Relaxed structures: RbSnInBr4Cl2

Biaxial strain was applied to RbSnInBr4Cl2 in the (001) plane. Positive strain is tensile. Indices refer to the conventional cell of the ordered crystal (C2). The atoms and the rest of the lattice relaxed, so that the only stress is the imposed one.

RbSnInBr4Cl2 (C2), relaxed in r2SCAN (our DFT code):
{"group": "C2", "cell": {"a": 7.121, "b": 12.903, "c": 7.316, "beta": 93.05}, "sites": [["Br", "4c", 0.1145, 0.5143, 0.275], ["Br", "4c", 0.1417, 0.8061, 0.2749], ["Cl", "4c", 0.1877, 0.1735, 0.312], ["In", "2b", 0, 0.6636, 0.5], ["Rb", "2a", 0, 0.0173, 0], ["Sn", "2b", 0, 0.3314, 0.5]]}

RbSnInBr4Cl2 (C2), relaxed in r2SCAN+D3(BJ) (our DFT code):
{"group": "C2", "cell": {"a": 7.082, "b": 12.878, "c": 7.122, "beta": 92.92}, "sites": [["Br", "4c", 0.1142, 0.5142, 0.2691], ["Br", "4c", 0.143, 0.8054, 0.2676], ["Cl", "4c", 0.1877, 0.1744, 0.3067], ["In", "2b", 0, 0.6639, 0.5], ["Rb", "2a", 0, 0.0162, 0], ["Sn", "2b", 0, 0.3319, 0.5]]}

RbSnInBr4Cl2 (C2), relaxed in LDA (CP2K):
{"group": "C2", "cell": {"a": 6.891, "b": 12.875, "c": 6.924, "beta": 93.82}, "sites": [["Br", "4c", 0.1048, 0.5148, 0.2604], ["Br", "4c", 0.1401, 0.8023, 0.2576], ["Cl", "4c", 0.1789, 0.1761, 0.3046], ["In", "2b", 0, 0.6638, 0.5], ["Rb", "2a", 0, 0.015, 0], ["Sn", "2b", 0, 0.3349, 0.5]]}

RbSnInBr4Cl2 (C2), -0.8% biaxial strain in the (001) plane, relaxed in r2SCAN (our DFT code):
{"group": "C2", "cell": {"a": 7.07, "b": 12.792, "c": 7.409, "beta": 93.2}, "sites": [["Br", "4c", 0.1156, 0.5141, 0.2758], ["Br", "4c", 0.1395, 0.8075, 0.2771], ["Cl", "4c", 0.1854, 0.172, 0.3143], ["In", "2b", 0, 0.6634, 0.5], ["Rb", "2a", 0, 0.0179, 0], ["Sn", "2b", 0, 0.3315, 0.5]]}

RbSnInBr4Cl2 (C2), -0.8% biaxial strain in the (001) plane, relaxed in PBEsol (our DFT code):
{"group": "C2", "cell": {"a": 7.056, "b": 12.657, "c": 7.337, "beta": 93.02}, "sites": [["Br", "4c", 0.1152, 0.513, 0.2749], ["Br", "4c", 0.1425, 0.8076, 0.2762], ["Cl", "4c", 0.1877, 0.1727, 0.3112], ["In", "2b", 0, 0.6638, 0.5], ["Rb", "2a", 0, 0.0181, 0], ["Sn", "2b", 0, 0.3315, 0.5]]}

RbSnInBr4Cl2 (C2), -0.8% biaxial strain in the (001) plane, relaxed in LDA (CP2K):
{"group": "C2", "cell": {"a": 6.843, "b": 12.766, "c": 7.022, "beta": 94.08}, "sites": [["Br", "4c", 0.1042, 0.5148, 0.2604], ["Br", "4c", 0.1369, 0.8037, 0.2606], ["Cl", "4c", 0.1755, 0.1743, 0.3083], ["In", "2b", 0, 0.6634, 0.5], ["Rb", "2a", 0, 0.0155, 0], ["Sn", "2b", 0, 0.3355, 0.5]]}

RbSnInBr4Cl2 (C2), -1.6% biaxial strain in the (001) plane, relaxed in r2SCAN (our DFT code):
{"group": "C2", "cell": {"a": 7.013, "b": 12.689, "c": 7.505, "beta": 93.41}, "sites": [["Br", "4c", 0.1167, 0.5141, 0.2767], ["Br", "4c", 0.1368, 0.8088, 0.2792], ["Cl", "4c", 0.1825, 0.1704, 0.3166], ["In", "2b", 0, 0.6631, 0.5], ["Rb", "2a", 0, 0.0185, 0], ["Sn", "2b", 0, 0.3319, 0.5]]}

RbSnInBr4Cl2 (C2), -1.6% biaxial strain in the (001) plane, relaxed in PBEsol (our DFT code):
{"group": "C2", "cell": {"a": 6.999, "b": 12.555, "c": 7.434, "beta": 93.19}, "sites": [["Br", "4c", 0.1168, 0.513, 0.2761], ["Br", "4c", 0.14, 0.809, 0.2784], ["Cl", "4c", 0.185, 0.171, 0.3135], ["In", "2b", 0, 0.6636, 0.5], ["Rb", "2a", 0, 0.0187, 0], ["Sn", "2b", 0, 0.3317, 0.5]]}

RbSnInBr4Cl2 (C2), -1.6% biaxial strain in the (001) plane, relaxed in LDA (CP2K):
{"group": "C2", "cell": {"a": 6.789, "b": 12.663, "c": 7.13, "beta": 94.49}, "sites": [["Br", "4c", 0.1038, 0.5148, 0.2608], ["Br", "4c", 0.1326, 0.8052, 0.2638], ["Cl", "4c", 0.1712, 0.1724, 0.3123], ["In", "2b", 0, 0.6629, 0.5], ["Rb", "2a", 0, 0.0162, 0], ["Sn", "2b", 0, 0.3363, 0.5]]}

RbSnInBr4Cl2 (C2), -2.4% biaxial strain in the (001) plane, relaxed in r2SCAN (our DFT code):
{"group": "C2", "cell": {"a": 6.956, "b": 12.586, "c": 7.601, "beta": 93.65}, "sites": [["Br", "4c", 0.1177, 0.514, 0.2775], ["Br", "4c", 0.1339, 0.8102, 0.2813], ["Cl", "4c", 0.1795, 0.1687, 0.3189], ["In", "2b", 0, 0.6629, 0.5], ["Rb", "2a", 0, 0.0191, 0], ["Sn", "2b", 0, 0.3322, 0.5]]}

RbSnInBr4Cl2 (C2), -2.4% biaxial strain in the (001) plane, relaxed in PBEsol (our DFT code):
{"group": "C2", "cell": {"a": 6.942, "b": 12.453, "c": 7.531, "beta": 93.38}, "sites": [["Br", "4c", 0.1184, 0.513, 0.2772], ["Br", "4c", 0.1373, 0.8105, 0.2806], ["Cl", "4c", 0.1822, 0.1693, 0.3157], ["In", "2b", 0, 0.6633, 0.5], ["Rb", "2a", 0, 0.0193, 0], ["Sn", "2b", 0, 0.332, 0.5]]}

RbSnInBr4Cl2 (C2), -2.4% biaxial strain in the (001) plane, relaxed in r2SCAN+D3(BJ) (our DFT code):
{"group": "C2", "cell": {"a": 6.904, "b": 12.584, "c": 7.424, "beta": 93.71}, "sites": [["Br", "4c", 0.1153, 0.5143, 0.271], ["Br", "4c", 0.1336, 0.8092, 0.2749], ["Cl", "4c", 0.1773, 0.1695, 0.3158], ["In", "2b", 0, 0.6628, 0.5], ["Rb", "2a", 0, 0.0179, 0], ["Sn", "2b", 0, 0.3333, 0.5]]}

RbSnInBr4Cl2 (C2), -2.4% biaxial strain in the (001) plane, relaxed in LDA (CP2K):
{"group": "C2", "cell": {"a": 6.735, "b": 12.56, "c": 7.239, "beta": 94.95}, "sites": [["Br", "4c", 0.1034, 0.5148, 0.2613], ["Br", "4c", 0.128, 0.8067, 0.2671], ["Cl", "4c", 0.1667, 0.1704, 0.316], ["In", "2b", 0, 0.6623, 0.5], ["Rb", "2a", 0, 0.0169, 0], ["Sn", "2b", 0, 0.3369, 0.5]]}

RbSnInBr4Cl2 (C2), -2.4% biaxial strain in the (001) plane, other dimensions held, relaxed in r2SCAN (our DFT code):
{"group": "C2", "cell": {"a": 6.956, "b": 12.586, "c": 7.309, "beta": 92.9}, "sites": [["Br", "4c", 0.116, 0.5139, 0.2688], ["Br", "4c", 0.1388, 0.8087, 0.2719], ["Cl", "4c", 0.1827, 0.1703, 0.3125], ["In", "2b", 0, 0.6634, 0.5], ["Rb", "2a", 0, 0.0182, 0], ["Sn", "2b", 0, 0.3326, 0.5]]}

RbSnInBr4Cl2 (C2), -2.4% biaxial strain in the (001) plane, other dimensions held, relaxed in PBEsol (our DFT code):
{"group": "C2", "cell": {"a": 6.942, "b": 12.453, "c": 7.237, "beta": 92.74}, "sites": [["Br", "4c", 0.115, 0.513, 0.267], ["Br", "4c", 0.1418, 0.8088, 0.2708], ["Cl", "4c", 0.1848, 0.1709, 0.3095], ["In", "2b", 0, 0.6637, 0.5], ["Rb", "2a", 0, 0.0182, 0], ["Sn", "2b", 0, 0.3325, 0.5]]}

RbSnInBr4Cl2 (C2), -2.4% biaxial strain in the (001) plane, other dimensions held, relaxed in LDA (CP2K):
{"group": "C2", "cell": {"a": 6.733, "b": 12.56, "c": 6.917, "beta": 93.67}, "sites": [["Br", "4c", 0.1046, 0.5146, 0.2536], ["Br", "4c", 0.1383, 0.8038, 0.2538], ["Cl", "4c", 0.1739, 0.1739, 0.3047], ["In", "2b", 0, 0.6636, 0.5], ["Rb", "2a", 0, 0.0153, 0], ["Sn", "2b", 0, 0.3367, 0.5]]}
